SbB2As3 (P-6m2)

This crystal was modelled from AlB2N3 (P-6m2; itself made from BN by substitution) by replacing N by As, then replacing Al by Sb.

Method
We optimised the atoms and lattice with plane-wave PBE+D3(BJ) in VASP, keeping the symmetry.

Computing times, on virtual CPUs of a shared server
Method | k-points | One run
PBE+D3(BJ) (VASP) | 11×11×2 | 5.1 min on 1 CPU
r2SCAN+D3(BJ) (VASP) | 11×11×2 | 12 min on 6 CPUs
One run is the wall time to compute the 12-atom cell from scratch, at fixed geometry with those k-points, plus any analysis of its bands, orbitals and charges, which differs between methods.

The density of states is a broadened average over interpolated bands, and can be 20% or more from the value at the Fermi level itself.

Properties
Property | PBE+D3(BJ)
Formation energy (eV/atom) | 0.423
Volume per atom (Å³) | 20.76
Density of states within 0.4 eV of E_F (states/eV per atom) | 0.18

It has no band gap in PBE+D3(BJ), and the states at the Fermi level are mainly As p and Sb p. Local-orbital optB88-vdW in the program CP2K disagrees on the volume per atom, giving 22.57 Å³.

Stability
In PBE+D3(BJ) it is unstable against its elements.

Structure
The crystal is hexagonal (P-6m2). Its primitive cell in POSCAR format:
SbB2As3
1.0
3.4416 0 0
-1.7208 2.9805 0
0 0 24.2889
B As Sb
4 6 2
Direct
0 0 0
0 0 0.8574
0 0 0.1426
0 0 0.5
0.6667 0.3333 0.8546
0.3333 0.6667 0
0.6667 0.3333 0.1454
0.3333 0.6667 0.3689
0.6667 0.3333 0.5
0.3333 0.6667 0.6311
0 0 0.2982
0 0 0.7018